Relaxed structures from a DFT study of In2O3 (Ia-3) with Ga on 6.25% of the In sites (1.9×10²¹ cm⁻³); periodic array of neutral dopants, site beside 6 O, at the undoped r2SCAN lattice

They can include metastable forms, forms that only their symmetry keeps from distorting, and reference structures, such as a clean host or a free molecule. Many lattices were held, and may come from another functional.

A doped cell (GaIn15O24), relaxed in r2SCAN on the undoped crystal's lattice:
{"group": "R-3", "cell": {"a": 14.364, "c": 8.796}, "sites": [["Ga", "3a", 0, 0, 0], ["In", "9e", 0, 0.5, 0], ["In", "18f", 0.0132, 0.7768, 0.0207], ["In", "18f", 0.0712, 0.1767, 0.6467], ["O", "18f", 0.0017, 0.2722, 0.7377], ["O", "18f", 0.0106, 0.4822, 0.7529], ["O", "18f", 0.0634, 0.1654, 0.3934], ["O", "18f", 0.0694, 0.9262, 0.8846]]}

A doped cell (GaIn15O24), relaxed in r2SCAN on the undoped crystal's lattice:
{"group": "C2", "cell": {"a": 14.364, "b": 10.157, "c": 10.157, "beta": 135.0}, "sites": [["Ga", "2a", 0, 0.9673, 0], ["In", "2a", 0, 0.4665, 0], ["In", "2b", 0, 0.0342, 0.5], ["In", "2b", 0, 0.5341, 0.5], ["In", "4c", 0.0318, 0.7521, 0.28], ["In", "4c", 0.034, 0.2475, 0.7857], ["In", "4c", 0.2472, 0.9979, 0.0332], ["In", "4c", 0.2474, 0.2469, 0.2494], ["In", "4c", 0.2476, 0.7524, 0.2483], ["In", "4c", 0.2478, 0.0008, 0.5297], ["O", "4c", 0.1029, 0.1094, 0.0135], ["O", "4c", 0.1101, 0.8821, 0.5133], ["O", "4c", 0.1104, 0.6183, 0.2064], ["O", "4c", 0.1106, 0.3821, 0.7061], ["O", "4c", 0.1125, 0.8486, 0.98], ["O", "4c", 0.1183, 0.3462, 0.2598], ["O", "4c", 0.1185, 0.1565, 0.4796], ["O", "4c", 0.1208, 0.6554, 0.7618], ["O", "4c", 0.1454, 0.8996, 0.2714], ["O", "4c", 0.1525, 0.6106, 0.5194], ["O", "4c", 0.1553, 0.1102, 0.789], ["O", "4c", 0.1554, 0.3866, 0.0231]]}
